Monoclinic La2NiAlO6 from first principles

La2NiAlO6 was built from La2FeAlO6 (C2/m; itself made from LaAlO3 by substitution) by replacing Fe by Ni.

Method
GPAW relaxed the cell in PBE, with GPAW's PBE PAW data sets, plane waves to 800 eV, Gaussian smearing of 0.1 eV. That geometry also served for r2SCAN (VASP). A copy was also relaxed with the machine-learned potential MACE-MPA-0.

Computing times, on virtual CPUs of a shared server
Method | k-points | One run
PBE (GPAW) | 8×8×8 | 8.9 min on 8 CPUs
r2SCAN (VASP) | 8×8×8 | not given
MACE-MPA-0 | n/a | under 1 s on 1 CPU
One run is the wall time to compute the 10-atom cell from scratch, at fixed geometry with those k-points, plus any analysis of its bands, orbitals and charges, which differs between methods.

The spins were started parallel, and another order may lie lower.

Properties
Property | Method and value
Band gap (eV) | PBE gives 0.24, r2SCAN gives 0.47
Formation energy (eV/atom) | PBE gives −2.647
Spin moment per atom (μB) | PBE gives 0.10, r2SCAN gives 0.10
Volume per atom (Å³) | PBE gives 11.53, MACE-MPA-0 gives 11.59
Bulk modulus (GPa) | MACE-MPA-0 gives 147

The PBE gap is so narrow that the bands may be crossed or inverted.

Experiment
A sample of this composition has been made, with a cell that fits R-3c (quoted by Crystallography Open Database 4030731, 1995).

Stability
At 0 K, MACE-MPA-0 finds it unstable, with imaginary vibration in a supercell of 80 atoms (down to 57i cm⁻¹).

Structure
The crystal is monoclinic (C2/m). Its primitive cell in extended XYZ format, in Å:
10
Lattice="2.6847 1.6392 -4.551 -2.6847 1.6392 -4.551 0 3.1143 4.4508" pbc="T T T"
O -1.338 2.645 -3.617
O 1.338 2.645 -3.617
O 1.338 3.748 -1.035
O -1.338 3.748 -1.035
O 0 3.133 -6.066
O 0 3.26 1.415
Al 0 1.557 2.225
Ni 0 1.639 -4.551
La 0 4.791 -3.526
La 0 1.602 -1.125